Relaxed structures: YHfGe

In YHfGe, one Hf atom in 8 was replaced by Sc, Ti or Zr. All runs used one cell of 24 atoms, in which the atoms and the lattice relaxed.

YHfGe (P4/nmm), relaxed in r2SCAN+SOC:
{"group": "P4/nmm", "origin": 2, "cell": {"a": 4.173, "c": 7.851}, "sites": [["Ge", "2c", 0.25, 0.25, 0.7409], ["Hf", "2a", 0.25, 0.75, 0], ["Y", "2c", 0.25, 0.25, 0.3453]]}

YHfGe (P4/nmm), relaxed in HSE06:
{"group": "P4/nmm", "origin": 2, "cell": {"a": 4.183, "c": 7.858}, "sites": [["Ge", "2c", 0.25, 0.25, 0.7408], ["Hf", "2a", 0.25, 0.75, 0], ["Y", "2c", 0.25, 0.25, 0.3452]]}

Sc substituting for Hf in YHfGe (P4/nmm), 1 in 8, relaxed in r2SCAN:
{"group": "I-4m2", "cell": {"a": 8.355, "c": 15.702}, "sites": [["Ge", "8i", 0, 0.2503, 0.13], ["Ge", "8i", 0, 0.2506, 0.6295], ["Hf", "2b", 0, 0, 0.5], ["Hf", "4f", 0, 0.5, 0.0002], ["Hf", "8g", 0.2495, 0.2495, 0.5], ["Sc", "2a", 0, 0, 0], ["Y", "8i", 0, 0.2502, 0.8267], ["Y", "8i", 0, 0.2507, 0.3275]]}

Sc substituting for Hf in YHfGe (P4/nmm), 1 in 8, relaxed in PBEsol:
{"group": "I-4m2", "cell": {"a": 8.259, "c": 15.576}, "sites": [["Ge", "8i", 0, 0.2505, 0.1301], ["Ge", "8i", 0, 0.2506, 0.6298], ["Hf", "2b", 0, 0, 0.5], ["Hf", "4f", 0, 0.5, 0.0001], ["Hf", "8g", 0.2496, 0.2496, 0.5], ["Sc", "2a", 0, 0, 0], ["Y", "8i", 0, 0.2501, 0.8262], ["Y", "8i", 0, 0.2506, 0.3266]]}

Sc substituting for Hf in YHfGe (P4/nmm), 1 in 8, relaxed in r2SCAN+SOC:
{"group": "I-4m2", "cell": {"a": 8.355, "c": 15.689}, "sites": [["Ge", "8i", 0, 0.2503, 0.1299], ["Ge", "8i", 0, 0.2506, 0.6292], ["Hf", "2b", 0, 0, 0.5], ["Hf", "4f", 0, 0.5, 0.0003], ["Hf", "8g", 0.2497, 0.2497, 0.5], ["Sc", "2a", 0, 0, 0], ["Y", "8i", 0, 0.2502, 0.8267], ["Y", "8i", 0, 0.2507, 0.3275]]}

Sc substituting for Hf in YHfGe (P4/nmm), 1 in 8, relaxed in HSE06:
{"group": "I-4m2", "cell": {"a": 8.373, "c": 15.703}, "sites": [["Ge", "8i", 0, 0.25, 0.1302], ["Ge", "8i", 0, 0.2507, 0.6291], ["Hf", "2b", 0, 0, 0.5], ["Hf", "4f", 0, 0.5, 0.0004], ["Hf", "8g", 0.2498, 0.2498, 0.5], ["Sc", "2a", 0, 0, 0], ["Y", "8i", 0, 0.2504, 0.8267], ["Y", "8i", 0, 0.2508, 0.3278]]}

Ti substituting for Hf in YHfGe (P4/nmm), 1 in 8, relaxed in r2SCAN:
{"group": "I-4m2", "cell": {"a": 8.316, "c": 15.678}, "sites": [["Ge", "8i", 0, 0.2473, 0.1291], ["Ge", "8i", 0, 0.2501, 0.6287], ["Hf", "2b", 0, 0, 0.5], ["Hf", "4f", 0, 0.5, 0.0005], ["Hf", "8g", 0.2452, 0.2452, 0], ["Ti", "2a", 0, 0, 0], ["Y", "8i", 0, 0.2493, 0.8275], ["Y", "8i", 0, 0.2502, 0.3275]]}

Ti substituting for Hf in YHfGe (P4/nmm), 1 in 8, relaxed in PBEsol:
{"group": "I-4m2", "cell": {"a": 8.22, "c": 15.551}, "sites": [["Ge", "8i", 0, 0.2466, 0.1294], ["Ge", "8i", 0, 0.2501, 0.6288], ["Hf", "2b", 0, 0, 0.5], ["Hf", "4f", 0, 0.5, 0.0007], ["Hf", "8g", 0.2452, 0.2452, 0], ["Ti", "2a", 0, 0, 0], ["Y", "8i", 0, 0.2497, 0.8265], ["Y", "8i", 0, 0.2503, 0.3267]]}

Ti substituting for Hf in YHfGe (P4/nmm), 1 in 8, relaxed in r2SCAN+SOC:
{"group": "I-4m2", "cell": {"a": 8.315, "c": 15.666}, "sites": [["Ge", "8i", 0, 0.2473, 0.1291], ["Ge", "8i", 0, 0.2502, 0.6285], ["Hf", "2b", 0, 0, 0.5], ["Hf", "4f", 0, 0.5, 0.0006], ["Hf", "8g", 0.2451, 0.2451, 0], ["Ti", "2a", 0, 0, 0], ["Y", "8i", 0, 0.2493, 0.8275], ["Y", "8i", 0, 0.2501, 0.3275]]}

Ti substituting for Hf in YHfGe (P4/nmm), 1 in 8, relaxed in HSE06:
{"group": "I-4m2", "cell": {"a": 8.333, "c": 15.677}, "sites": [["Ge", "8i", 0, 0.2472, 0.1289], ["Ge", "8i", 0, 0.25, 0.6286], ["Hf", "2b", 0, 0, 0.5], ["Hf", "4f", 0, 0.5, 0.0003], ["Hf", "8g", 0.2449, 0.2449, 0], ["Ti", "2a", 0, 0, 0], ["Y", "8i", 0, 0.2494, 0.8277], ["Y", "8i", 0, 0.2503, 0.3275]]}

Zr substituting for Hf in YHfGe (P4/nmm), 1 in 8, relaxed in r2SCAN:
{"group": "I-4m2", "cell": {"a": 8.352, "c": 15.739}, "sites": [["Ge", "8i", 0, 0.2501, 0.6297], ["Ge", "8i", 0, 0.2512, 0.1301], ["Hf", "2b", 0, 0, 0.5], ["Hf", "4f", 0, 0.5, 0.0002], ["Hf", "8g", 0.2496, 0.2496, 0.5], ["Y", "8i", 0, 0.2495, 0.3272], ["Y", "8i", 0, 0.2505, 0.8271], ["Zr", "2a", 0, 0, 0]]}

Zr substituting for Hf in YHfGe (P4/nmm), 1 in 8, relaxed in PBEsol:
{"group": "I-4m2", "cell": {"a": 8.254, "c": 15.605}, "sites": [["Ge", "8i", 0, 0.2502, 0.63], ["Ge", "8i", 0, 0.251, 0.1303], ["Hf", "2b", 0, 0, 0.5], ["Hf", "4f", 0, 0.5, 0.0002], ["Hf", "8g", 0.2499, 0.2499, 0.5], ["Y", "8i", 0, 0.2495, 0.3264], ["Y", "8i", 0, 0.2503, 0.8263], ["Zr", "2a", 0, 0, 0]]}

Zr substituting for Hf in YHfGe (P4/nmm), 1 in 8, relaxed in r2SCAN+SOC:
{"group": "I-4m2", "cell": {"a": 8.353, "c": 15.718}, "sites": [["Ge", "8i", 0, 0.2501, 0.6296], ["Ge", "8i", 0, 0.2513, 0.13], ["Hf", "2b", 0, 0, 0.5], ["Hf", "4f", 0, 0.5, 0.0002], ["Hf", "8g", 0.2497, 0.2497, 0.5], ["Y", "8i", 0, 0.2495, 0.3273], ["Y", "8i", 0, 0.2505, 0.8272], ["Zr", "2a", 0, 0, 0]]}

Zr substituting for Hf in YHfGe (P4/nmm), 1 in 8, relaxed in HSE06:
{"group": "I-4m2", "cell": {"a": 8.371, "c": 15.727}, "sites": [["Ge", "8i", 0, 0.2499, 0.6296], ["Ge", "8i", 0, 0.2509, 0.1298], ["Hf", "2b", 0, 0, 0.5], ["Hf", "4f", 0, 0.5, 0], ["Hf", "8g", 0.2498, 0.2498, 0.5], ["Y", "8i", 0, 0.2497, 0.3273], ["Y", "8i", 0, 0.2505, 0.8273], ["Zr", "2a", 0, 0, 0]]}
